Relaxed structures from a DFT study of Ni on Zr's site in ZrO2 (P42/nmc)

They can include metastable forms and reference structures, such as a clean host or a free molecule. Learned potentials proposed many of the starting structures, and made any amorphous part.

A periodic cell (NiO96Zr47, charge -1, atomic moments summing to 2.8 μB), relaxed in r2SCAN:
144
Lattice="0 -7.2017 10.4544 7.2017 -10.8025 0 7.2017 10.8025 0" pbc="T T T"
O 4.503 -6.305 0.282
O 8.1 -6.303 0.271
O 4.504 -2.7 0.268
O 8.101 -2.697 0.291
O 11.702 -2.697 0.29
O 0.896 0.897 0.282
O 4.505 0.901 0.282
O 8.101 0.899 0.275
O 11.703 0.899 0.275
O 4.502 4.502 0.271
O 8.101 4.497 0.281
O 8.099 8.1 0.267
Zr 8.123 -8.106 1.31
Zr 4.499 -4.495 1.308
Zr 8.104 -4.509 1.311
Zr 11.701 -4.507 1.312
Zr 0.922 -0.901 1.311
Zr 4.48 -0.897 1.311
Zr 8.092 -0.887 1.324
Zr 11.713 -0.887 1.323
Zr 4.478 2.7 1.311
Zr 8.092 2.688 1.319
Zr 11.711 2.688 1.318
Zr 8.104 6.305 1.307
O 6.331 -8.158 2.341
O 9.901 -7.889 2.279
O 2.7 -4.512 2.332
O 6.301 -4.502 2.332
O 9.903 -4.492 2.336
O 2.701 -1.112 2.279
O 9.903 -0.89 2.331
O 6.271 -0.844 2.344
O 13.534 -0.844 2.344
O 6.271 2.644 2.341
O 9.902 2.69 2.326
O 6.302 6.301 2.333
O 8.246 -9.904 2.916
O 4.508 -6.321 2.883
O 8.077 -6.27 2.902
O 0.875 -2.733 2.9
O 4.526 -2.733 2.899
O 8.095 -2.682 2.89
O 11.71 -2.683 2.89
O 4.356 0.901 2.916
O 8.092 0.899 2.897
O 11.712 0.899 2.897
O 4.526 4.533 2.903
O 8.094 4.481 2.884
Zr 6.376 -9.904 3.921
Zr 9.902 -6.396 3.92
Zr 2.701 -6.276 3.932
Zr 6.293 -6.294 3.916
Zr 6.308 -2.709 3.917
Zr 9.902 -2.729 3.936
Zr 13.497 -2.709 3.918
Zr 2.701 -2.609 3.916
Ni 2.7 0.898 3.915
Zr 6.226 0.899 3.92
Zr 9.902 0.898 3.908
Zr 6.31 4.508 3.917
O 6.253 -11.735 4.939
O 9.901 -8.256 4.926
O 6.254 -8.071 4.937
O 2.7 -4.472 4.932
O 9.902 -4.532 4.939
O 6.348 -0.933 4.938
O 9.904 -0.907 4.945
O 2.703 -0.749 4.926
O 6.35 2.731 4.937
O 9.901 2.705 4.938
O 6.302 -4.502 4.965
O 13.504 -4.502 4.965
O 4.502 -9.902 5.505
O 4.471 -6.281 5.503
O 8.148 -6.336 5.499
O 11.656 -6.336 5.498
O 0.946 -2.667 5.495
O 4.455 -2.668 5.495
O 8.132 -2.722 5.509
O 11.673 -2.723 5.509
O 8.101 0.898 5.505
O 8.131 4.522 5.504
O 7.873 -9.905 5.56
O 4.73 0.9 5.56
Zr 8.101 -11.679 6.532
Zr 4.503 -8.102 6.514
Zr 8.099 -8.129 6.529
Zr 11.704 -8.129 6.531
Zr 0.909 -4.48 6.525
Zr 4.491 -4.481 6.526
Zr 8.114 -4.522 6.53
Zr 11.691 -4.521 6.53
Zr 4.506 -0.876 6.53
Zr 8.103 -0.902 6.519
Zr 11.704 -0.901 6.518
Zr 8.099 2.7 6.513
O 6.298 -11.71 7.566
O 9.905 -11.713 7.555
O 2.7 -8.099 7.551
O 6.298 -8.097 7.567
O 9.9 -8.098 7.557
O 2.7 -4.493 7.556
O 6.302 -4.501 7.554
O 9.903 -4.512 7.568
O 13.502 -4.501 7.555
O 6.307 -0.907 7.566
O 9.903 -0.898 7.561
O 6.305 2.705 7.566
O 8.099 -13.51 8.114
O 4.501 -9.901 8.112
O 8.111 -9.904 8.134
O 0.899 -6.294 8.114
O 4.501 -6.294 8.114
O 8.099 -6.297 8.117
O 11.705 -6.299 8.118
O 4.504 -2.708 8.114
O 8.106 -2.711 8.118
O 11.698 -2.71 8.118
O 4.492 0.899 8.133
O 8.102 0.901 8.112
Zr 6.297 -13.505 9.147
Zr 2.701 -9.905 9.139
Zr 2.7 -6.305 9.128
Zr 6.299 -6.302 9.147
Zr 9.902 -6.3 9.145
Zr 13.505 -6.303 9.147
Zr 2.701 -2.703 9.141
Zr 6.306 -2.703 9.146
Zr 9.903 -2.704 9.15
Zr 6.306 0.9 9.15
Zr 6.297 -9.902 9.151
Zr 9.902 -9.898 9.169
O 6.297 -15.305 10.176
O 6.301 -11.703 10.177
O 9.901 -11.705 10.177
O 2.701 -8.094 10.159
O 6.305 -8.103 10.18
O 9.902 -8.098 10.181
O 13.499 -8.104 10.18
O 2.701 -4.512 10.16
O 6.306 -4.501 10.176
O 9.903 -4.504 10.179
O 6.302 -0.901 10.177
O 9.903 -0.901 10.175

A periodic cell (NiO96Zr47, charge +1, atomic moments summing to 0.9 μB), relaxed in r2SCAN:
144
Lattice="0 -7.2017 10.4544 7.2017 -10.8025 0 7.2017 10.8025 0" pbc="T T T"
O 4.518 -2.779 0.221
O 4.532 4.585 0.218
O 4.506 -6.338 0.271
O 8.138 -6.321 0.253
O 8.068 -2.7 0.29
O 11.723 -2.667 0.283
O 0.992 0.904 0.349
O 8.043 0.897 0.279
O 11.688 0.896 0.258
O 8.085 4.49 0.29
O 8.149 8.121 0.257
O 4.503 0.904 0.383
Zr 4.504 -0.995 1.216
Zr 4.503 2.8 1.214
Zr 4.532 -4.552 1.324
Zr 8.108 -4.524 1.281
Zr 11.732 -4.45 1.33
Zr 1.016 -0.906 1.346
Zr 8.102 -0.898 1.319
Zr 11.775 -0.88 1.329
Zr 8.101 2.692 1.322
Zr 11.774 2.673 1.322
Zr 8.108 6.323 1.277
Zr 8.217 -8.089 1.35
O 9.992 -7.809 2.26
O 2.704 -4.574 2.337
O 6.337 -4.538 2.345
O 9.902 -4.431 2.342
O 2.791 -1.186 2.26
O 9.942 -0.876 2.331
O 9.944 2.674 2.328
O 6.338 6.338 2.347
O 6.4 -8.182 2.356
O 13.605 -0.822 2.361
O 6.211 -0.705 2.355
O 6.209 2.504 2.353
O 4.544 -6.354 2.887
O 8.106 -6.274 2.884
O 4.569 -2.801 2.855
O 0.905 -2.735 2.879
O 8.056 -2.574 2.897
O 11.743 -2.646 2.891
O 8.161 0.9 2.899
O 11.796 0.9 2.883
O 8.056 4.366 2.904
O 4.569 4.605 2.863
O 8.4 -9.9 3.047
O 4.041 0.897 3.255
Zr 6.491 -9.9 3.894
Zr 2.706 -6.35 3.898
Zr 6.34 -6.303 3.937
Zr 9.936 -6.269 3.875
Zr 2.732 -2.736 3.867
Zr 13.542 -2.699 3.933
Zr 9.903 -2.648 3.901
Zr 6.393 0.897 3.898
Zr 10.015 0.904 3.891
Zr 6.284 -2.698 3.957
Zr 6.286 4.493 3.963
Ni 9.836 -9.904 4.443
O 9.826 -8.077 4.88
O 2.673 -4.585 4.939
O 9.881 -4.415 4.947
O 2.599 -0.929 4.878
O 6.399 -11.673 4.976
O 6.404 -8.127 4.975
O 6.28 -4.496 4.96
O 13.468 -4.506 4.962
O 6.089 -0.859 4.962
O 9.865 -0.866 4.968
O 6.079 2.652 4.961
O 9.858 2.672 4.962
O 4.503 -9.896 5.471
O 8.275 -9.898 5.547
O 4.528 -6.348 5.501
O 11.605 -6.261 5.497
O 8.123 -6.247 5.503
O 0.913 -2.756 5.494
O 4.413 -2.744 5.479
O 8.019 -2.646 5.503
O 11.726 -2.649 5.49
O 7.943 0.901 5.482
O 8.007 4.446 5.515
O 4 0.894 5.722
Zr 8.101 -11.772 6.534
Zr 8.1 -8.027 6.543
Zr 0.897 -4.543 6.534
Zr 4.489 -4.543 6.535
Zr 8.098 -4.456 6.538
Zr 11.68 -4.449 6.525
Zr 11.71 -0.867 6.538
Zr 4.513 -8.128 6.55
Zr 11.673 -8.043 6.555
Zr 4.478 -0.97 6.55
Zr 8.102 -0.879 6.564
Zr 8.105 2.676 6.567
O 9.883 -11.751 7.583
O 6.296 -11.709 7.575
O 2.702 -8.103 7.559
O 6.305 -8.088 7.575
O 9.88 -8.065 7.593
O 2.689 -4.529 7.555
O 6.298 -4.485 7.563
O 9.892 -4.488 7.575
O 13.489 -4.515 7.568
O 6.287 -0.913 7.571
O 9.906 -0.872 7.566
O 6.288 2.705 7.576
O 8.088 -13.517 8.092
O 4.514 -9.898 8.087
O 8.1 -9.913 8.114
O 0.898 -6.32 8.148
O 4.505 -6.294 8.149
O 8.088 -6.292 8.115
O 11.689 -6.313 8.107
O 4.494 -2.701 8.08
O 8.111 -2.674 8.115
O 11.692 -2.708 8.113
O 4.508 0.901 8.146
O 8.101 0.901 8.098
Zr 6.292 -13.541 9.145
Zr 2.71 -9.935 9.138
Zr 6.319 -9.938 9.143
Zr 9.892 -9.883 9.139
Zr 13.481 -6.303 9.147
Zr 2.689 -2.661 9.13
Zr 6.297 -2.668 9.135
Zr 2.703 -6.295 9.159
Zr 6.307 -6.301 9.177
Zr 9.889 -6.312 9.157
Zr 9.897 -2.732 9.166
Zr 6.298 0.935 9.161
O 6.304 -15.325 10.194
O 6.329 -11.744 10.185
O 9.889 -11.678 10.179
O 2.763 -8.115 10.15
O 6.281 -8.13 10.178
O 9.849 -8.098 10.199
O 13.518 -8.081 10.202
O 2.764 -4.481 10.15
O 6.282 -4.472 10.174
O 9.856 -4.519 10.198
O 6.346 -0.866 10.188
O 9.889 -0.924 10.175

A periodic cell (NiO96Zr47, charge +3, atomic moments summing to 1 μB), relaxed in r2SCAN:
144
Lattice="0 -7.2017 10.4544 7.2017 -10.8025 0 7.2017 10.8025 0" pbc="T T T"
O 4.558 -2.821 0.201
O 11.714 -2.679 0.248
O 4.542 4.576 0.222
O 8.182 -6.364 0.263
O 4.507 -6.341 0.276
O 8.105 -2.719 0.297
O 0.967 0.894 0.253
O 4.61 0.865 0.344
O 8.038 0.893 0.296
O 11.7 0.885 0.259
O 8.084 4.483 0.299
O 8.134 8.129 0.264
Zr 4.603 -1.037 1.155
Zr 4.615 2.753 1.168
Zr 7.998 -8.154 1.328
Zr 8.106 -4.565 1.256
Zr 11.717 -4.461 1.319
Zr 0.839 -0.884 1.306
Zr 8.092 -0.903 1.339
Zr 11.685 -0.903 1.31
Zr 8.084 2.68 1.343
Zr 11.67 2.668 1.317
Zr 8.087 6.319 1.283
Zr 4.546 -4.579 1.358
O 9.955 -7.948 2.33
O 9.883 -4.436 2.337
O 2.772 -0.849 2.306
O 6.255 -8.05 2.379
O 6.354 -4.565 2.376
O 2.686 -4.498 2.384
O 9.918 -0.914 2.359
O 13.5 -0.889 2.375
O 6.157 -0.63 2.436
O 6.255 2.488 2.396
O 9.908 2.699 2.387
O 6.318 6.349 2.368
O 4.543 -2.737 2.787
O 3.548 1.717 2.82
O 8.115 -9.796 2.86
O 4.488 -6.27 2.917
O 8.146 -6.35 2.89
O 0.917 -2.657 2.86
O 11.709 -2.682 2.889
O 8.023 -2.548 2.909
O 8.185 0.874 2.925
O 11.74 0.899 2.876
O 8.063 4.433 2.897
O 4.544 4.561 2.863
O 2.795 -0.705 3.753
Zr 6.364 -9.91 3.909
Zr 2.678 -6.39 3.932
Zr 9.94 -6.223 3.925
Zr 2.722 -2.913 3.873
Zr 6.259 -2.679 3.947
Zr 9.87 -2.671 3.911
Zr 13.5 -2.674 3.905
Zr 9.986 0.895 3.941
Zr 6.321 -6.303 3.962
Zr 6.468 0.908 4.042
Zr 6.294 4.545 3.976
Ni 9.7 -9.706 4.227
O 6.39 -11.691 5.014
O 6.448 -8.166 4.99
O 9.791 -8.029 4.979
O 2.759 -4.612 4.99
O 9.941 -4.459 4.976
O 6.193 -4.432 4.979
O 13.582 -4.447 4.985
O 9.897 -0.888 4.998
O 6.295 2.723 5.003
O 9.895 2.672 5.02
O 6.326 -0.932 5.054
O 4.312 -2.6 5.439
O 4.457 0.864 5.388
O 8.366 -10.005 5.51
O 4.524 -9.903 5.493
O 4.604 -6.355 5.538
O 11.706 -6.294 5.496
O 8.044 -6.232 5.514
O 8.13 -2.713 5.506
O 11.744 -2.673 5.501
O 1.152 -2.637 5.472
O 8.04 0.903 5.513
O 8.103 4.506 5.517
Zr 8.125 -8.065 6.54
Zr 11.711 -8.143 6.494
Zr 0.936 -4.48 6.534
Zr 4.526 -4.496 6.536
Zr 11.689 -0.888 6.536
Zr 8.023 -11.741 6.625
Zr 4.526 -8.121 6.593
Zr 8.113 -4.48 6.579
Zr 11.707 -4.477 6.558
Zr 4.626 -0.867 6.583
Zr 8.147 -0.93 6.562
Zr 8.119 2.731 6.587
O 9.934 -11.706 7.361
O 6.25 -11.726 7.642
O 2.722 -8.086 7.628
O 6.323 -8.104 7.614
O 9.935 -8.132 7.579
O 2.713 -4.468 7.581
O 6.327 -4.516 7.603
O 9.903 -4.517 7.598
O 13.534 -4.507 7.587
O 6.367 -0.891 7.647
O 9.929 -0.901 7.612
O 6.292 2.707 7.597
O 8.095 -13.478 8.101
O 8.099 -9.951 8.104
O 4.512 -9.892 8.105
O 8.129 -6.352 8.121
O 0.93 -6.306 8.112
O 11.71 -6.282 8.108
O 11.702 -2.76 8.13
O 4.554 -2.689 8.07
O 8.131 -2.689 8.123
O 4.533 0.874 8.078
O 8.131 0.925 8.115
O 4.516 -6.279 8.151
Zr 9.909 -9.883 9.127
Zr 13.508 -6.31 9.116
Zr 2.735 -2.74 9.115
Zr 6.3 -13.551 9.162
Zr 6.313 -9.974 9.152
Zr 2.714 -9.936 9.163
Zr 2.72 -6.327 9.177
Zr 6.323 -6.325 9.166
Zr 9.928 -6.313 9.155
Zr 6.331 -2.662 9.163
Zr 9.913 -2.725 9.19
Zr 6.33 0.922 9.159
O 9.905 -11.703 10.096
O 6.339 -15.34 10.23
O 6.36 -11.774 10.22
O 6.305 -8.171 10.227
O 9.864 -8.106 10.208
O 13.553 -8.083 10.221
O 2.841 -4.518 10.168
O 6.293 -4.476 10.206
O 9.879 -4.528 10.23
O 6.352 -0.865 10.221
O 9.881 -0.928 10.219
O 2.794 -8.134 10.266

A periodic cell (NiO96Zr47, charge +6, atomic moments summing to 1.7 μB), relaxed in r2SCAN:
144
Lattice="0 -7.2017 10.4544 7.2017 -10.8025 0 7.2017 10.8025 0" pbc="T T T"
O 8.09 -6.2 0.175
O 8.091 -2.683 0.214
O 11.746 -2.696 0.217
O 8.139 0.9 0.238
O 8.112 8.02 0.233
O 4.54 -6.312 0.273
O 4.487 -2.672 0.282
O 4.461 0.901 0.256
O 11.777 0.891 0.251
O 4.474 4.495 0.28
O 8.113 4.469 0.273
O 0.853 0.892 0.355
Zr 8.04 -7.987 1.159
Zr 11.721 -4.491 1.229
Zr 0.893 -0.993 1.222
Zr 4.531 -4.49 1.27
Zr 8.075 -4.43 1.297
Zr 8.104 -0.906 1.27
Zr 11.761 -0.903 1.292
Zr 4.555 2.705 1.316
Zr 8.133 2.672 1.317
Zr 11.749 2.675 1.313
Zr 4.488 -0.867 1.359
Zr 8.066 6.238 1.359
O 2.581 2.313 2.154
O 9.921 -0.946 2.284
O 6.407 -8.333 2.415
O 2.754 -4.528 2.416
O 9.938 -4.487 2.357
O 6.284 -4.416 2.386
O 6.317 -0.862 2.403
O 13.618 -0.688 2.428
O 6.37 2.707 2.404
O 9.925 2.714 2.373
O 6.246 6.188 2.397
O 2.582 -0.482 2.451
O 8.112 -6.319 2.791
O 0.926 -2.718 2.804
O 11.803 -2.604 2.847
O 8.15 0.887 2.832
O 4.603 -6.408 2.873
O 8.104 -2.684 2.873
O 4.422 -2.551 2.893
O 11.626 0.883 2.855
O 4.556 0.987 2.868
O 4.414 4.297 2.896
O 8.126 4.515 2.918
Ni 2.841 1.097 3.469
Zr 9.957 -2.62 3.844
Zr 2.771 -6.417 3.873
Zr 9.868 -6.097 3.9
Zr 2.688 -2.987 3.921
Zr 6.303 -2.699 3.923
Zr 13.552 -2.653 3.948
Zr 6.416 0.871 3.887
Zr 9.878 0.906 3.933
Zr 6.299 4.475 3.95
Zr 6.106 -9.903 3.976
Zr 6.353 -6.339 3.959
O 8.288 -9.812 4.076
O 10.323 -8.221 4.543
O 3.279 -0.041 4.837
O 2.604 -4.687 4.998
O 6.347 -4.542 4.974
O 9.854 -4.37 4.965
O 13.625 -4.419 4.976
O 9.885 -0.887 4.973
O 6.039 2.562 5.019
O 9.889 2.672 5.026
O 6.393 -11.689 5.078
O 6.362 -8.113 5.083
O 6.141 -0.855 5.061
O 8.286 -6.367 5.443
O 1.175 -2.584 5.429
O 8.056 0.902 5.445
O 4.523 -9.908 5.468
O 8.306 -9.88 5.519
O 4.525 -6.347 5.487
O 11.679 -6.202 5.47
O 4.342 -2.773 5.485
O 11.739 -2.662 5.458
O 7.975 -2.649 5.5
O 7.88 4.396 5.543
O 4.162 0.592 5.591
Zr 0.883 -4.557 6.546
Zr 8.108 -4.456 6.537
Zr 8.13 -0.882 6.537
Zr 4.448 -8.108 6.59
Zr 11.78 -7.945 6.593
Zr 4.49 -4.598 6.584
Zr 11.707 -4.424 6.551
Zr 11.668 -0.909 6.574
Zr 8.114 2.666 6.607
Zr 7.986 -11.785 6.675
Zr 7.962 -8.019 6.662
Zr 4.657 -1.17 6.754
O 9.9 -8.197 7.34
O 9.916 -11.759 7.462
O 6.306 -4.559 7.602
O 9.921 -4.607 7.571
O 13.475 -4.527 7.606
O 2.694 -4.426 7.572
O 9.88 -0.927 7.606
O 6.225 -11.727 7.678
O 2.683 -8.097 7.652
O 6.214 -8.095 7.697
O 6.419 -1.009 7.711
O 6.34 2.721 7.66
O 8.041 -13.481 8.049
O 8.055 -9.92 8.025
O 4.577 0.837 8.025
O 4.47 -9.921 8.104
O 8.08 -6.389 8.098
O 11.71 -6.408 8.097
O 4.453 -6.278 8.113
O 0.924 -6.24 8.143
O 8.151 -2.84 8.119
O 11.668 -2.721 8.088
O 8.108 0.891 8.084
O 4.555 -2.732 8.155
Zr 9.934 -9.904 9.041
Zr 9.896 -6.269 9.143
Zr 2.669 -2.69 9.118
Zr 6.254 -13.472 9.164
Zr 2.69 -9.932 9.184
Zr 6.258 -9.872 9.196
Zr 2.689 -6.303 9.229
Zr 6.256 -6.305 9.184
Zr 13.52 -6.318 9.184
Zr 6.383 -2.745 9.215
Zr 9.912 -2.716 9.189
Zr 6.323 0.865 9.171
O 9.934 -11.664 10.123
O 9.941 -8.121 10.068
O 6.325 -15.274 10.22
O 6.264 -11.674 10.241
O 13.559 -8.148 10.244
O 2.625 -4.457 10.17
O 9.966 -4.52 10.224
O 9.936 -0.93 10.233
O 2.664 -8.134 10.278
O 6.273 -8.085 10.272
O 6.279 -4.53 10.267
O 6.313 -0.936 10.257

A periodic cell (NiO96Zr47, charge +5, atomic moments summing to 0.9 μB), relaxed in r2SCAN:
144
Lattice="0 -7.2017 10.4544 7.2017 -10.8025 0 7.2017 10.8025 0" pbc="T T T"
O 8.075 -6.203 0.197
O 8.084 -2.686 0.235
O 4.543 -6.325 0.294
O 4.477 -2.665 0.302
O 11.758 -2.709 0.257
O 4.454 0.915 0.296
O 8.136 0.893 0.252
O 11.773 0.874 0.262
O 4.484 4.493 0.269
O 8.123 4.464 0.28
O 8.128 8.028 0.25
O 0.882 0.901 0.4
Zr 8.046 -7.985 1.183
Zr 0.911 -0.984 1.248
Zr 4.533 -4.492 1.272
Zr 11.728 -4.523 1.279
Zr 8.083 -4.435 1.325
Zr 8.104 -0.909 1.295
Zr 11.744 -0.921 1.316
Zr 4.563 2.716 1.338
Zr 8.145 2.67 1.319
Zr 11.755 2.662 1.329
Zr 4.458 -0.86 1.375
Zr 8.093 6.247 1.357
O 9.79 -8.343 2.273
O 9.919 -4.448 2.34
O 9.912 -0.954 2.322
O 6.412 -8.361 2.41
O 2.764 -4.529 2.426
O 6.275 -4.426 2.397
O 6.293 -0.834 2.402
O 13.618 -0.707 2.432
O 6.377 2.724 2.403
O 9.926 2.708 2.373
O 6.292 6.247 2.402
O 2.6 -0.456 2.455
O 8.101 -6.309 2.819
O 0.95 -2.7 2.821
O 8.146 0.888 2.847
O 4.603 -6.43 2.892
O 8.08 -2.67 2.885
O 4.426 -2.553 2.904
O 11.793 -2.614 2.883
O 11.624 0.873 2.867
O 4.544 1.079 2.931
O 4.466 4.422 2.861
O 8.136 4.518 2.926
Ni 2.83 1.169 3.544
Zr 2.771 -6.439 3.892
Zr 9.896 -6.256 3.911
Zr 2.698 -2.995 3.938
Zr 6.29 -2.687 3.932
Zr 9.938 -2.685 3.873
Zr 13.556 -2.669 3.934
Zr 6.41 0.88 3.9
Zr 9.879 0.87 3.949
Zr 6.102 -9.92 3.994
Zr 6.351 -6.319 3.984
Zr 6.313 4.488 3.951
O 8.275 -9.861 4.111
O 10.166 -8.177 4.733
O 3.296 0.016 4.875
O 2.626 -4.695 5.009
O 6.287 -4.507 4.987
O 9.86 -4.457 4.952
O 13.648 -4.422 4.983
O 9.89 -0.91 4.989
O 6.074 2.58 5.014
O 9.903 2.649 5.026
O 6.368 -11.726 5.087
O 6.353 -8.125 5.057
O 6.141 -0.863 5.068
O 1.183 -2.604 5.45
O 4.526 -9.927 5.484
O 4.533 -6.354 5.511
O 8.182 -6.327 5.475
O 11.72 -6.21 5.475
O 4.317 -2.759 5.5
O 8.01 -2.666 5.502
O 11.711 -2.693 5.478
O 8.058 0.887 5.464
O 8.25 -9.932 5.554
O 4.185 0.632 5.641
O 7.923 4.395 5.552
Zr 8.11 -4.467 6.543
Zr 8.142 -0.897 6.55
Zr 4.468 -8.121 6.604
Zr 8.028 -8.027 6.616
Zr 11.733 -7.95 6.553
Zr 0.888 -4.567 6.556
Zr 4.498 -4.598 6.591
Zr 11.697 -4.444 6.568
Zr 11.667 -0.933 6.571
Zr 8.098 2.656 6.619
Zr 7.982 -11.812 6.696
Zr 4.651 -1.163 6.771
O 9.912 -11.796 7.469
O 9.903 -8.169 7.477
O 2.685 -8.101 7.646
O 6.312 -4.559 7.608
O 9.914 -4.596 7.585
O 2.699 -4.465 7.595
O 13.48 -4.531 7.604
O 9.888 -0.916 7.617
O 6.303 2.692 7.639
O 6.219 -11.745 7.686
O 6.27 -8.108 7.661
O 6.422 -1.014 7.712
O 8.042 -13.504 8.076
O 8.074 -9.961 8.051
O 4.483 -9.904 8.119
O 8.096 -6.379 8.108
O 11.707 -6.392 8.094
O 4.474 -6.304 8.135
O 8.153 -2.826 8.13
O 11.667 -2.731 8.105
O 4.559 0.787 8.073
O 8.106 0.894 8.103
O 0.91 -6.271 8.17
O 4.556 -2.744 8.156
Zr 9.93 -9.906 9.085
Zr 2.678 -2.694 9.133
Zr 6.25 -13.476 9.183
Zr 2.697 -9.933 9.187
Zr 6.276 -9.87 9.196
Zr 2.694 -6.294 9.233
Zr 6.289 -6.313 9.183
Zr 9.901 -6.31 9.154
Zr 13.5 -6.328 9.188
Zr 6.381 -2.744 9.225
Zr 9.914 -2.732 9.202
Zr 6.317 0.863 9.189
O 9.925 -11.68 10.134
O 9.943 -8.132 10.144
O 6.323 -15.288 10.222
O 6.249 -11.671 10.242
O 13.572 -8.147 10.242
O 2.628 -4.457 10.197
O 9.969 -4.537 10.229
O 9.94 -0.935 10.234
O 2.669 -8.129 10.274
O 6.273 -8.086 10.26
O 6.289 -4.535 10.267
O 6.329 -0.942 10.268

A periodic cell (NiO40Zr19, charge -4), relaxed in r2SCAN:
60
Lattice="3.6008 7.2017 -5.2272 3.6008 7.2017 5.2272 7.2017 -3.6008 -5.2272" pbc="T T T"
O 9.88 2.575 -8.072
O 8.139 4.477 -7.523
Zr 6.36 4.482 -6.479
Zr 9.952 4.539 -6.475
O 6.478 2.681 -5.554
O 9.847 2.698 -5.509
O 6.354 6.322 -5.518
O 9.781 6.36 -5.531
O 13.469 9.826 -5.44
O 8.079 8.176 -5.019
O 4.592 4.473 -4.94
O 8.145 4.508 -4.873
O 8.166 0.859 -4.826
O 11.458 8.132 -4.833
Zr 8.076 6.401 -3.963
Zr 8.108 -0.981 -3.873
Zr 4.356 2.712 -3.879
Zr 8.088 2.693 -3.853
Zr 11.676 6.316 -3.903
Zr 8.056 9.911 -3.861
Zr 11.699 9.927 -3.88
Zr 4.524 6.301 -3.838
O 6.358 5.611 -3.118
O 6.283 -0.813 -2.903
O 6.227 2.588 -2.936
O 9.961 2.657 -2.893
O 9.817 6.186 -2.871
O 9.896 9.914 -2.882
O 6.278 10.16 -2.9
O 2.61 2.635 -2.769
O 4.427 0.886 -2.351
O 8.059 8.125 -2.444
O 4.436 8.196 -2.382
O 4.399 4.341 -2.264
O 11.624 8.018 -2.253
O 8.171 11.68 -2.277
O 8.096 1.012 -2.189
O 8.106 4.19 -2.168
Ni 6.138 7.237 -2.169
Zr 2.668 0.906 -1.29
Zr 6.268 0.992 -1.312
Zr 9.893 4.424 -1.282
Zr 6.249 4.565 -1.267
Zr 9.74 8.086 -1.311
Zr 6.36 11.612 -1.28
Zr 2.605 4.491 -1.218
O 6.24 2.766 -0.257
O 9.903 6.271 -0.303
O 2.655 2.655 -0.204
O 6.303 6.304 -0.209
O 6.217 10.053 -0.033
O 0.861 0.856 0.242
O 4.415 4.522 0.319
O 8.293 8.157 0.321
O 8.153 4.51 0.354
O 4.238 8.136 0.367
Zr 4.532 6.348 1.285
Zr 8.075 6.382 1.273
O 6.308 6.285 2.352
O 4.491 8.048 2.906

A periodic cell (NiO40Zr19, charge +3, atomic moments summing to 0.9 μB), relaxed in r2SCAN:
60
Lattice="3.6008 7.2017 -5.2272 3.6008 7.2017 5.2272 7.2017 -3.6008 -5.2272" pbc="T T T"
O 9.812 2.668 -8.066
O 8.02 4.471 -7.65
Zr 6.238 4.48 -6.603
Zr 9.793 4.517 -6.611
O 6.012 6.237 -5.648
O 6.33 2.83 -5.379
O 10.105 2.838 -5.396
O 13.465 10.032 -5.44
O 10.085 6.217 -5.332
O 8.123 4.558 -5.056
O 8.102 8.008 -4.988
O 8.194 0.999 -4.93
O 11.906 8.073 -4.946
Zr 4.388 6.302 -3.966
Zr 8.087 -0.824 -3.934
Zr 8.117 2.799 -3.927
Zr 8.225 6.274 -3.886
Zr 8.055 9.793 -3.919
Zr 11.632 9.963 -3.914
Zr 4.629 2.724 -3.776
Zr 11.646 6.53 -3.633
O 6.314 6.54 -3.17
O 2.756 2.788 -2.863
O 6.251 9.544 -2.877
O 6.289 -0.965 -2.795
O 6.398 2.688 -2.752
O 9.883 2.686 -2.785
O 9.834 9.836 -2.809
O 9.875 6.406 -2.694
O 8.015 11.679 -2.466
O 4.599 4.606 -2.411
O 8.113 4.58 -2.412
O 8.133 0.76 -2.33
O 4.515 0.886 -2.299
O 4.447 7.823 -2.253
O 8.066 8.038 -2.279
O 11.693 8.132 -2.262
Ni 6.251 7.832 -1.903
Zr 6.332 0.817 -1.265
Zr 2.651 0.906 -1.316
Zr 6.356 4.45 -1.261
Zr 2.783 4.562 -1.31
Zr 9.913 4.623 -1.264
Zr 6.261 11.916 -1.292
Zr 9.805 8.199 -1.187
O 6.324 6.445 -0.63
O 5.999 9.011 -0.488
O 2.734 2.729 -0.253
O 6.365 2.606 -0.187
O 9.922 6.365 -0.154
O 4.6 4.462 0.219
O 8.007 4.578 0.235
O 7.756 11.531 0.2
O 0.873 0.961 0.258
O 8.265 8.218 0.358
O 5.14 8.455 0.353
Zr 4.462 6.172 1.331
Zr 8.124 6.411 1.271
O 6.28 6.339 2.19
O 4.456 8.175 2.798
